Crystal record: BaSnZnSb2 (Cmc21)

The starting structure is a calculated one from the Open Quantum Materials Database.

How was it computed?
We optimised the atoms and lattice with plane-wave r2SCAN in VASP, keeping the symmetry. For comparison we relaxed it with PBEsol (VASP) and the machine-learned potential MACE-MPA-0.

Computing times, on virtual CPUs of a shared AMD EPYC server
Method | k-points | One run
r2SCAN (VASP) | 7×7×4 | not given
r2SCAN (GPAW) | 7×7×4 | 25 min on 8 CPUs
PBEsol (VASP) | 7×7×4 | not given
OFR2 (VASP) | 7×7×4 | not given
HSE06 (VASP) | 6×6×4 | not given
MACE-MPA-0 | n/a | under 1 s on 1 CPU
One run is the wall time to compute the 10-atom cell from scratch, at fixed geometry with those k-points, plus any analysis of its bands, orbitals and charges, which differs between methods. HSE06 (VASP) takes its exact exchange from every second k-point along each axis.

The density of states is a broadened average over interpolated bands, and can be 20% or more from the value at the Fermi level itself. The k-mesh alone can make changes of about 3% in the density of states, so its trend here is hardly resolved.

What does the calculation predict?
Formation energy (eV/atom): r2SCAN gives −0.526, PBEsol gives −0.461, MACE-MPA-0 gives −0.437
Volume per atom (Å³): r2SCAN gives 31.78, PBEsol gives 30.09, MACE-MPA-0 gives 31.76
Bulk modulus (GPa): MACE-MPA-0 gives 33
Density of states within 0.4 eV of E_F (states/eV per atom): r2SCAN gives 0.12, PBEsol gives 0.19

It has no band gap in r2SCAN. It has none in HSE06 either.

What is known of its stability?
At 0 K, MACE-MPA-0 finds no imaginary vibration in a supercell of 20 atoms.

Where are the atoms?
data_BaSnZnSb2
_symmetry_space_group_name_H-M 'Cmc21'
_symmetry_Int_Tables_number 36
_cell_length_a 4.762
_cell_length_b 17.839
_cell_length_c 7.483
_cell_angle_alpha 90
_cell_angle_beta 90
_cell_angle_gamma 90
loop_
_atom_site_label
_atom_site_fract_x
_atom_site_fract_y
_atom_site_fract_z
Zn1 0 0.6018 0.121
Sn1 0 0.0284 0.7985
Sb1 0 0.1683 0.016
Sb2 0 0.5442 0.4692
Ba1 0 0.1867 0.5014